Relaxed structures: TiGeSi

Films of TiGeSi were cut with (001) or (010) faces. Each has the bulk's composition, and bare surfaces. Indices refer to the conventional cell of the ordered crystal (C2/c). The in-plane lattice was held at the bulk's, and all atoms relaxed.

TiGeSi (C2/c), relaxed in LDA (VASP):
{"group": "C2/c", "cell": {"a": 4.844, "b": 8.311, "c": 4.914, "beta": 119.47}, "sites": [["Ge", "4e", 0, 0.2055, 0.25], ["Si", "4e", 0, 0.4617, 0.75], ["Ti", "4e", 0, 0.1243, 0.75]]}

The (001) surface of TiGeSi (C2/c), 10.7 Å film, relaxed in LDA (VASP):
15
Lattice="4.8097 -0.0004 0 -2.3701 4.1852 0 0 0 21.5558" pbc="T T F"
Ge 0.635 1.721 6.327
Ti -1.752 3.161 6.525
Si 2.938 0.312 6.58
Ti -0.572 1.068 8.624
Ge 1.816 2.42 8.593
Si -0.556 3.831 8.66
Ti 1.805 1.07 10.778
Si -0.617 2.482 10.778
Ge 1.828 3.86 10.778
Si 3.049 1.763 12.896
Ti 0.635 3.138 12.932
Ge 0.636 0.395 12.963
Si 3.022 0.457 14.976
Ti -1.767 3.134 15.031
Ge 0.662 1.767 15.229

The (010) surface of TiGeSi (C2/c), 8.3 Å film, relaxed in LDA (VASP):
12
Lattice="4.9144 -0.0029 0 -2.3811 4.2184 0 0 0 20.5665" pbc="T T F"
Ge 1.9 3.162 6.642
Ti -0.557 3.163 7.28
Si 3.091 1.052 7.855
Si 0.633 1.054 8.327
Ti 1.9 3.162 9.373
Ge -0.557 3.163 9.958
Ge 3.091 1.052 10.608
Ti 0.633 1.054 11.193
Si 1.9 3.162 12.24
Si -0.557 3.163 12.712
Ti 3.091 1.052 13.286
Ge 0.633 1.054 13.925
